Relaxed structures: Co3Pd3Ni

Films of Co3Pd3Ni with (11-20) faces were cut to different thicknesses. Each has the bulk's composition, and bare surfaces. The in-plane lattice was held at the bulk's, and all atoms relaxed.

Co3Pd3Ni (R3m), spin-polarized, relaxed in r2SCAN:
{"group": "R3m", "cell": {"a": 2.649, "c": 44.284}, "sites": [["Co", "3a", 0, 0, 0.1461], ["Co", "3a", 0, 0, 0.5671], ["Co", "3a", 0, 0, 0.8563], ["Ni", "3a", 0, 0, 0.7161], ["Pd", "3a", 0, 0, 0.0022], ["Pd", "3a", 0, 0, 0.2816], ["Pd", "3a", 0, 0, 0.4307]]}

The (11-20) surface of Co3Pd3Ni (R3m), 3.9 Å film, spin-polarized, relaxed in PBEsol:
21
Lattice="14.7152 0 0 -0.4657 4.5101 0 0 0 15.6178" pbc="T T F"
Pd 2.208 0.928 6.442
Pd 10.381 0.347 6.461
Pd 14.36 2.277 6.453
Co 8.117 1.606 6.712
Co 6.035 2.887 6.718
Ni 12.209 3.61 6.68
Co 3.918 4.134 6.712
Pd -0.003 0.052 7.809
Co 6.25 0.628 7.809
Ni 12.404 1.313 7.809
Co 4.145 1.913 7.809
Pd 10.173 2.6 7.809
Pd 1.86 3.163 7.809
Co 7.925 3.852 7.809
Co 8.117 1.606 8.906
Co 6.035 2.887 8.899
Ni 12.209 3.61 8.938
Co 3.918 4.134 8.906
Pd 10.381 0.347 9.157
Pd 2.208 0.928 9.176
Pd 14.36 2.277 9.165

The (11-20) surface of Co3Pd3Ni (R3m), 3.9 Å film, spin-polarized, relaxed in r2SCAN:
21
Lattice="14.8412 -0.0053 0 -0.4713 4.5644 0 0 0 15.6178" pbc="T T F"
Pd 2.238 0.98 6.437
Pd 10.475 0.277 6.451
Pd 14.447 2.329 6.452
Co 8.196 1.555 6.695
Co 6.076 2.9 6.724
Ni 12.325 3.649 6.673
Co 3.952 4.267 6.692
Pd 14.822 0.08 7.809
Co 6.325 0.594 7.809
Ni 12.495 1.309 7.809
Co 4.14 2.052 7.809
Pd 10.278 2.563 7.809
Pd 1.88 3.25 7.809
Co 8.024 3.816 7.809
Co 8.196 1.555 8.923
Co 6.076 2.9 8.894
Ni 12.325 3.649 8.945
Co 3.952 4.267 8.926
Pd 10.475 0.277 9.167
Pd 2.238 0.98 9.181
Pd 14.447 2.329 9.166

The (11-20) surface of Co3Pd3Ni (R3m), 5.2 Å film, spin-polarized, relaxed in PBEsol:
28
Lattice="14.7152 0 0 -0.4657 4.5101 0 0 0 16.9266" pbc="T T F"
Pd 10.36 0.384 6.426
Pd 2.231 0.865 6.39
Pd 14.359 2.31 6.388
Co 8.13 1.647 6.837
Co 6.023 2.861 6.847
Ni 12.19 3.63 6.767
Co 3.932 4.092 6.822
Pd 14.687 0.076 7.745
Pd 1.868 3.109 7.724
Co 6.257 0.608 7.791
Ni 12.44 1.355 7.766
Co 4.126 1.831 7.779
Pd 10.183 2.636 7.756
Co 7.908 3.913 7.761
Co 6.024 2.864 9.135
Co 3.893 4.086 9.148
Pd 10.416 0.381 9.17
Pd 2.101 0.854 9.202
Co 8.141 1.658 9.165
Pd 14.454 2.331 9.182
Ni 12.207 3.61 9.16
Co 6.256 0.606 10.08
Co 4.165 1.837 10.105
Co 7.897 3.902 10.089
Ni 12.422 1.375 10.159
Pd 14.592 0.055 10.539
Pd 10.127 2.639 10.501
Pd 1.998 3.12 10.537

The (11-20) surface of Co3Pd3Ni (R3m), 5.2 Å film, spin-polarized, relaxed in r2SCAN:
28
Lattice="14.8412 -0.0053 0 -0.4713 4.5644 0 0 0 16.9266" pbc="T T F"
Pd 10.489 0.407 6.394
Pd 2.226 0.855 6.374
Pd 14.456 2.324 6.357
Ni 12.301 3.654 6.651
Co 3.932 4.178 6.842
Co 8.226 1.634 6.862
Co 6.076 2.904 6.853
Pd 14.771 0.044 7.728
Co 4.155 1.858 7.741
Pd 1.872 3.127 7.723
Co 7.991 3.954 7.721
Co 6.318 0.625 7.807
Ni 12.564 1.367 7.769
Pd 10.288 2.695 7.761
Co 6.082 2.908 9.12
Pd 10.524 0.413 9.166
Pd 2.108 0.845 9.204
Co 8.226 1.672 9.206
Pd 14.536 2.326 9.199
Ni 12.329 3.649 9.158
Co 3.919 4.14 9.186
Co 6.311 0.622 10.074
Co 4.167 1.895 10.085
Co 7.991 3.916 10.065
Ni 12.536 1.371 10.275
Pd 10.253 2.689 10.532
Pd 14.692 0.042 10.57
Pd 1.99 3.138 10.553

The (11-20) surface of Co3Pd3Ni (R3m), 6.5 Å film, spin-polarized, relaxed in PBEsol:
35
Lattice="14.7152 0 0 -0.4657 4.5101 0 0 0 18.2355" pbc="T T F"
Pd 10.335 0.341 6.433
Pd 2.267 0.929 6.398
Pd 14.347 2.286 6.399
Co 8.095 1.589 6.813
Co 6.037 2.877 6.833
Ni 12.186 3.593 6.759
Co 3.969 4.162 6.809
Pd 14.703 0.054 7.693
Pd 10.158 2.602 7.725
Pd 1.88 3.163 7.691
Ni 12.407 1.318 7.775
Co 4.164 1.903 7.846
Co 6.255 0.621 7.891
Co 7.895 3.874 7.856
Pd 10.432 0.354 9.118
Pd 2.137 0.921 9.118
Co 8.137 1.642 9.118
Pd 14.385 2.282 9.118
Co 6.028 2.884 9.118
Ni 12.226 3.617 9.118
Co 3.878 4.091 9.118
Co 6.255 0.621 10.344
Co 4.164 1.903 10.39
Co 7.895 3.874 10.379
Pd 14.703 0.054 10.542
Ni 12.407 1.318 10.461
Pd 10.158 2.602 10.51
Pd 1.88 3.163 10.545
Co 8.095 1.589 11.423
Co 6.037 2.877 11.403
Co 3.969 4.162 11.426
Ni 12.186 3.593 11.476
Pd 10.335 0.341 11.803
Pd 2.267 0.929 11.837
Pd 14.347 2.286 11.836

The (11-20) surface of Co3Pd3Ni (R3m), 6.5 Å film, spin-polarized, relaxed in r2SCAN:
35
Lattice="14.8412 -0.0053 0 -0.4713 4.5644 0 0 0 18.2355" pbc="T T F"
Pd 10.468 0.353 6.416
Pd 2.282 0.92 6.375
Pd 14.428 2.293 6.364
Ni 12.294 3.63 6.64
Co 8.172 1.623 6.807
Co 3.983 4.215 6.806
Co 6.087 2.926 6.86
Pd 14.8 0.026 7.669
Pd 10.264 2.646 7.717
Pd 1.883 3.179 7.672
Ni 12.53 1.334 7.765
Co 4.192 1.893 7.85
Co 7.982 3.927 7.835
Co 6.312 0.645 7.902
Pd 10.529 0.371 9.118
Pd 2.141 0.904 9.118
Co 8.191 1.695 9.118
Pd 14.49 2.283 9.118
Co 6.086 2.927 9.118
Ni 12.352 3.652 9.118
Co 3.898 4.154 9.118
Co 6.312 0.645 10.334
Co 4.192 1.893 10.386
Co 7.982 3.927 10.4
Ni 12.53 1.334 10.47
Pd 10.264 2.646 10.518
Pd 14.8 0.026 10.566
Pd 1.883 3.179 10.563
Co 8.172 1.623 11.429
Co 6.087 2.926 11.376
Co 3.983 4.215 11.43
Ni 12.294 3.63 11.596
Pd 10.468 0.353 11.819
Pd 2.282 0.92 11.86
Pd 14.428 2.293 11.872
